Relaxed structures: CdSnAsSb

In CdSnAsSb, a fraction x of the Sn atoms was replaced by Pb. Every composition used one cell of 8 atoms with 2 of these sites, and the atoms and the lattice relaxed.

CdSnAsSb (I212121), relaxed in PBEsol (VASP):
{"group": "I2_12_12_1", "cell": {"a": 6.275, "b": 6.339, "c": 12.488}, "sites": [["As", "4b", 0.25, 0.0063, 0], ["Cd", "4c", 0, 0.25, 0.6125], ["Sb", "4a", 0.2399, 0.5, 0.75], ["Sn", "4c", 0, 0.25, 0.1191]]}

CdSnAsSb (I212121), relaxed in AM05 (SIESTA):
{"group": "I2_12_12_1", "cell": {"a": 6.284, "b": 6.358, "c": 12.563}, "sites": [["As", "4b", 0.25, 0.0046, 0], ["Cd", "4c", 0, 0.25, 0.6117], ["Sb", "4a", 0.2373, 0.5, 0.75], ["Sn", "4c", 0, 0.25, 0.1197]]}

Cd2SnPbAs2Sb2 (C2), relaxed in PBEsol (VASP):
{"group": "C2", "cell": {"a": 8.928, "b": 12.678, "c": 6.299, "beta": 134.48}, "sites": [["As", "4c", 0.2486, 0.2523, 0.0034], ["Cd", "2a", 0, 0.8635, 0], ["Cd", "2b", 0, 0.6407, 0.5], ["Pb", "2b", 0, 0.1284, 0.5], ["Sb", "4c", 0.2406, 0.4969, 0.5087], ["Sn", "2a", 0, 0.3689, 0]]}

Cd2SnPbAs2Sb2 (C2), relaxed in AM05 (SIESTA):
{"group": "C2", "cell": {"a": 8.948, "b": 12.763, "c": 6.311, "beta": 134.45}, "sites": [["As", "4c", 0.2494, 0.7525, 0.9944], ["Cd", "2a", 0, 0.8628, 0], ["Cd", "2b", 0, 0.6414, 0.5], ["Pb", "2b", 0, 0.1281, 0.5], ["Sb", "4c", 0.2403, 0.4968, 0.5111], ["Sn", "2a", 0, 0.3693, 0]]}

CdPbAsSb (I212121), relaxed in PBEsol (VASP):
{"group": "I2_12_12_1", "cell": {"a": 6.332, "b": 6.402, "c": 12.846}, "sites": [["As", "4b", 0.25, 0.0037, 0.5], ["Cd", "4c", 0, 0.25, 0.6104], ["Pb", "4c", 0, 0.25, 0.1213], ["Sb", "4a", 0.2243, 0.5, 0.75]]}

CdPbAsSb (I212121), relaxed in AM05 (SIESTA):
{"group": "I2_12_12_1", "cell": {"a": 6.345, "b": 6.421, "c": 12.938}, "sites": [["As", "4b", 0.25, 0.006, 0.5], ["Cd", "4c", 0, 0.25, 0.6098], ["Pb", "4c", 0, 0.25, 0.1215], ["Sb", "4a", 0.2215, 0.5, 0.75]]}
